Crystal record: HfTi3N2 (Pmn21)

The starting structure is that of Ti2N (P4_2/mnm), with 1/4 of the Ti replaced by Hf in one ordered arrangement.

How was it computed?
We optimised the atoms and lattice with plane-wave r2SCAN in VASP, keeping the symmetry. We then ran WC (GPAW) on the result. For comparison we relaxed it with PBEsol (VASP) and the machine-learned potential PET-MAD-S 1.6.

Computing times, on virtual CPUs of a shared Intel Xeon server
Method | k-points | One run
r2SCAN (VASP) | 11×4×7 | not given
PBEsol (VASP) | 11×4×7 | not given
WC (GPAW) | 11×4×7 | 9 min on 8 CPUs
SCAN (VASP) | 11×4×7 | not given
PET-MAD-S 1.6 | n/a | under 1 s on 1 CPU
One run is the wall time to compute the 12-atom cell from scratch, at fixed geometry with those k-points, plus any analysis of its bands, orbitals and charges, which differs between methods.

The density of states is a broadened average over interpolated bands, and can be 20% or more from the value at the Fermi level itself. The k-mesh alone can make changes of about 3% in the density of states, so its trend here is hardly resolved.

Where are the atoms?
data_HfTi3N2
_symmetry_space_group_name_H-M 'Pmn21'
_symmetry_Int_Tables_number 31
_cell_length_a 3.084
_cell_length_b 10.074
_cell_length_c 5.047
_cell_angle_alpha 90
_cell_angle_beta 90
_cell_angle_gamma 90
loop_
_atom_site_label
_atom_site_fract_x
_atom_site_fract_y
_atom_site_fract_z
N1 0 0.3811 0.9841
N2 0 0.8785 0.0189
Ti1 0 0.5181 0.6763
Ti2 0 0.7244 0.2975
Ti3 0 0.0291 0.7287
Hf1 0 0.2288 0.2944

What does the calculation predict?
Method | Formation energy (eV/atom) | Density of states within 0.4 eV of E_F (states/eV per atom)
r2SCAN | −1.449 | 0.47
PBEsol | −1.450 | 0.51
PET-MAD-S 1.6 | −1.441 | n/a
WC | n/a | 0.52

What is known of its stability?
At 0 K, PET-MAD-S 1.6 finds it unstable against strain.